Relaxed structures: Mg2ScPd2

In Mg2ScPd2, every Mg atom was replaced by Zn or Cd. Each began in the structure of Mg2ScPd2, and the atoms and the lattice relaxed within its symmetry.

Mg2ScPd2 (C2/m), relaxed in r2SCAN (our DFT code):
{"group": "C2/m", "cell": {"a": 7.907, "b": 4.569, "c": 5.533, "beta": 118.24}, "sites": [["Mg", "4i", 0.2145, 0, 0.6422], ["Pd", "4i", 0.0988, 0.5, 0.7955], ["Sc", "2a", 0, 0, 0]]}

Mg2ScPd2 (C2/m), relaxed in rev-vdW-DF2 (VASP):
{"group": "C2/m", "cell": {"a": 7.881, "b": 4.575, "c": 5.514, "beta": 117.96}, "sites": [["Mg", "4i", 0.215, 0, 0.6423], ["Pd", "4i", 0.0988, 0.5, 0.7941], ["Sc", "2a", 0, 0, 0]]}

Mg2ScPd2 (C2/m), relaxed in BEEF-vdW (VASP):
{"group": "C2/m", "cell": {"a": 7.898, "b": 4.683, "c": 5.529, "beta": 116.48}, "sites": [["Mg", "4i", 0.2175, 0, 0.6409], ["Pd", "4i", 0.1015, 0.5, 0.7945], ["Sc", "2a", 0, 0, 0]]}

Mg2ScPd2 (C2/m), relaxed in r2SCAN+SOC (our DFT code):
{"group": "C2/m", "cell": {"a": 7.907, "b": 4.567, "c": 5.534, "beta": 118.3}, "sites": [["Mg", "4i", 0.2143, 0, 0.6422], ["Pd", "4i", 0.0987, 0.5, 0.7956], ["Sc", "2a", 0, 0, 0]]}

Mg2ScPd2 (C2/m), relaxed in HSE12 (our DFT code):
{"group": "C2/m", "cell": {"a": 7.889, "b": 4.592, "c": 5.526, "beta": 118.0}, "sites": [["Mg", "4i", 0.2157, 0, 0.6439], ["Pd", "4i", 0.1009, 0.5, 0.7995], ["Sc", "2a", 0, 0, 0]]}

Zn2ScPd2 (C2/m), relaxed in r2SCAN (our DFT code):
{"group": "C2/m", "cell": {"a": 7.698, "b": 4.5, "c": 4.922, "beta": 111.69}, "sites": [["Pd", "4i", 0.1195, 0.5, 0.796], ["Sc", "2a", 0, 0, 0], ["Zn", "4i", 0.2483, 0, 0.6372]]}

Zn2ScPd2 (C2/m), relaxed in BEEF-vdW (VASP):
{"group": "C2/m", "cell": {"a": 7.723, "b": 4.592, "c": 5.046, "beta": 112.39}, "sites": [["Pd", "4i", 0.1157, 0.5, 0.7968], ["Sc", "2a", 0, 0, 0], ["Zn", "4i", 0.2372, 0, 0.6319]]}

Zn2ScPd2 (C2/m), relaxed in r2SCAN+SOC (our DFT code):
{"group": "C2/m", "cell": {"a": 7.701, "b": 4.499, "c": 4.92, "beta": 111.71}, "sites": [["Pd", "4i", 0.1196, 0.5, 0.7962], ["Sc", "2a", 0, 0, 0], ["Zn", "4i", 0.2485, 0, 0.6372]]}

Zn2ScPd2 (C2/m), relaxed in HSE12 (our DFT code):
{"group": "C2/m", "cell": {"a": 7.685, "b": 4.53, "c": 4.977, "beta": 112.12}, "sites": [["Pd", "4i", 0.1194, 0.5, 0.7987], ["Sc", "2a", 0, 0, 0], ["Zn", "4i", 0.2454, 0, 0.6368]]}

Zn2ScPd2 (C2/m), relaxed in LDA (SIESTA):
{"group": "C2/m", "cell": {"a": 7.349, "b": 4.399, "c": 4.986, "beta": 114.99}, "sites": [["Pd", "4i", 0.1046, 0.5, 0.7938], ["Sc", "2a", 0, 0, 0], ["Zn", "4i", 0.2142, 0, 0.6178]]}

Cd2ScPd2 (C2/m), relaxed in PBEsol (our DFT code):
{"group": "C2/m", "cell": {"a": 7.736, "b": 4.669, "c": 5.338, "beta": 115.52}, "sites": [["Cd", "4i", 0.2126, 0, 0.6256], ["Pd", "4i", 0.1037, 0.5, 0.8001], ["Sc", "2a", 0, 0, 0]]}

Cd2ScPd2 (C2/m), relaxed in rev-vdW-DF2 (VASP):
{"group": "C2/m", "cell": {"a": 7.791, "b": 4.718, "c": 5.389, "beta": 115.32}, "sites": [["Cd", "4i", 0.2125, 0, 0.6252], ["Pd", "4i", 0.1042, 0.5, 0.8013], ["Sc", "2a", 0, 0, 0]]}

Cd2ScPd2 (C2/m), relaxed in BEEF-vdW (VASP):
{"group": "C2/m", "cell": {"a": 7.921, "b": 4.791, "c": 5.507, "beta": 115.41}, "sites": [["Cd", "4i", 0.2124, 0, 0.6256], ["Pd", "4i", 0.1051, 0.5, 0.8038], ["Sc", "2a", 0, 0, 0]]}

Cd2ScPd2 (C2/m), relaxed in r2SCAN+SOC (our DFT code):
{"group": "C2/m", "cell": {"a": 7.795, "b": 4.703, "c": 5.395, "beta": 115.48}, "sites": [["Cd", "4i", 0.2136, 0, 0.6272], ["Pd", "4i", 0.1042, 0.5, 0.8003], ["Sc", "2a", 0, 0, 0]]}

Cd2ScPd2 (C2/m), relaxed in HSE06 (our DFT code):
{"group": "C2/m", "cell": {"a": 7.856, "b": 4.695, "c": 5.456, "beta": 116.11}, "sites": [["Cd", "4i", 0.2136, 0, 0.6277], ["Pd", "4i", 0.1052, 0.5, 0.8034], ["Sc", "2a", 0, 0, 0]]}

Cd2ScPd2 (C2/m), relaxed in HSE12 (our DFT code):
{"group": "C2/m", "cell": {"a": 7.856, "b": 4.685, "c": 5.461, "beta": 116.26}, "sites": [["Cd", "4i", 0.2133, 0, 0.6275], ["Pd", "4i", 0.1051, 0.5, 0.8038], ["Sc", "2a", 0, 0, 0]]}

Cd2ScPd2 (C2/m), relaxed in LDA (SIESTA):
{"group": "C2/m", "cell": {"a": 7.673, "b": 4.605, "c": 5.291, "beta": 115.97}, "sites": [["Cd", "4i", 0.2108, 0, 0.6245], ["Pd", "4i", 0.1018, 0.5, 0.7982], ["Sc", "2a", 0, 0, 0]]}

Zn2ScPd2 (C2/m), held on the lattice of Mg2ScPd2, relaxed in r2SCAN (our DFT code):
{"group": "C2/m", "cell": {"a": 7.909, "b": 4.567, "c": 5.534, "beta": 118.28}, "sites": [["Pd", "4i", 0.0999, 0.5, 0.7959], ["Sc", "2a", 0, 0, 0], ["Zn", "4i", 0.2159, 0, 0.6432]]}

Zn2ScPd2 (C2/m), held on the lattice of Mg2ScPd2, relaxed in PBEsol (our DFT code):
{"group": "C2/m", "cell": {"a": 7.856, "b": 4.547, "c": 5.484, "beta": 118.21}, "sites": [["Pd", "4i", 0.1001, 0.5, 0.796], ["Sc", "2a", 0, 0, 0], ["Zn", "4i", 0.216, 0, 0.6423]]}

Zn2ScPd2 (C2/m), held on the lattice of Mg2ScPd2, relaxed in BEEF-vdW (VASP):
{"group": "C2/m", "cell": {"a": 7.896, "b": 4.683, "c": 5.529, "beta": 116.46}, "sites": [["Pd", "4i", 0.1039, 0.5, 0.7981], ["Sc", "2a", 0, 0, 0], ["Zn", "4i", 0.2192, 0, 0.6389]]}

Zn2ScPd2 (C2/m), held on the lattice of Mg2ScPd2, relaxed in r2SCAN+SOC (our DFT code):
{"group": "C2/m", "cell": {"a": 7.909, "b": 4.566, "c": 5.535, "beta": 118.32}, "sites": [["Pd", "4i", 0.0998, 0.5, 0.7959], ["Sc", "2a", 0, 0, 0], ["Zn", "4i", 0.2157, 0, 0.643]]}

Zn2ScPd2 (C2/m), held on the lattice of Mg2ScPd2, relaxed in HSE06 (our DFT code):
{"group": "C2/m", "cell": {"a": 7.879, "b": 4.606, "c": 5.514, "beta": 117.72}, "sites": [["Pd", "4i", 0.1042, 0.5, 0.8001], ["Sc", "2a", 0, 0, 0], ["Zn", "4i", 0.219, 0, 0.6428]]}

Zn2ScPd2 (C2/m), held on the lattice of Mg2ScPd2, relaxed in HSE12 (our DFT code):
{"group": "C2/m", "cell": {"a": 7.889, "b": 4.593, "c": 5.525, "beta": 117.99}, "sites": [["Pd", "4i", 0.1034, 0.5, 0.8009], ["Sc", "2a", 0, 0, 0], ["Zn", "4i", 0.2175, 0, 0.6426]]}

Zn2ScPd2 (C2/m), held on the lattice of Mg2ScPd2, relaxed in LDA (SIESTA):
{"group": "C2/m", "cell": {"a": 7.782, "b": 4.488, "c": 5.446, "beta": 118.5}, "sites": [["Pd", "4i", 0.0973, 0.5, 0.7912], ["Sc", "2a", 0, 0, 0], ["Zn", "4i", 0.2105, 0, 0.6309]]}
